Computed properties of La6BiPSe4 (C2/m)

This crystal was built from La3AsSe2 (P-3m1) by replacing 50% of the As by P in an ordered pattern, then replacing As by Bi.

Structure relaxed by r2SCAN in our DFT code. Relaxed separately: the hybrid HSE06 (our DFT code), PBEsol (our DFT code) and the machine-learned potential PET-OMat-S.

Computing times, on virtual CPUs of a shared Intel Xeon server
Method | k-points | One run
r2SCAN (our DFT code) | 7×5×7 | 2.4 min on 4 CPUs
PBEsol (our DFT code) | 7×5×7 | 2.5 min on 2 CPUs
r2SCAN+D4 (our DFT code) | 7×5×7 | 5 min on 4 CPUs
OFR2 (VASP) | 7×5×7 | not given
HSE06 (our DFT code) | 7×5×7 | 2.6 min on 16 CPUs
PET-OMat-S | n/a | under 1 s on 1 CPU
One run is the wall time to compute the 12-atom cell from scratch, at fixed geometry with those k-points, plus any analysis of its bands, orbitals and charges, which differs between methods.

The formation energy's elemental references include orthorhombic P. HSE06 tends to make a metal's bands too wide and its moments too large, so a GGA is often nearer to measurement. The density of states is a broadened average over interpolated bands, and can be 20% or more from the value at the Fermi level itself. The k-mesh alone can make changes of about 3% in the density of states, so its trend here is hardly resolved.

Monoclinic, C2/m (No. 12), with a = 22.619 Å, b = 4.373 Å, c = 7.656 Å, β = 109.5°
P 2a (0, 0, 0)
Bi 2d (0, 1/2, 1/2)
Se 4i (0.1667, 0, 0.498), 4i (0.6713, 0, 0.007)
La 4i (0.2510, 0, 0.253), 4i (0.0866, 0, 0.774), 4i (0.5812, 0, 0.230)

Formation energy (eV/atom): r2SCAN gives −2.027, HSE06 gives −1.988, PBEsol gives −1.786, PET-OMat-S gives −1.768
Volume per atom (Å³): r2SCAN gives 29.76, HSE06 gives 29.36, PBEsol gives 28.46, PET-OMat-S gives 29.69
Bulk modulus (GPa): PBEsol gives 71, PET-OMat-S gives 62
Density of states within 0.4 eV of E_F (states/eV per atom): r2SCAN gives 0.49, HSE06 gives 0.38, PBEsol gives 0.49
Shear modulus (GPa): PBEsol gives 37, PET-OMat-S gives 31
Debye temperature from elasticity (K): PBEsol gives 254, PET-OMat-S gives 233

It has no band gap in r2SCAN. It has none in HSE06 either.

At 0 K, r2SCAN finds no imaginary vibration at the zone centre.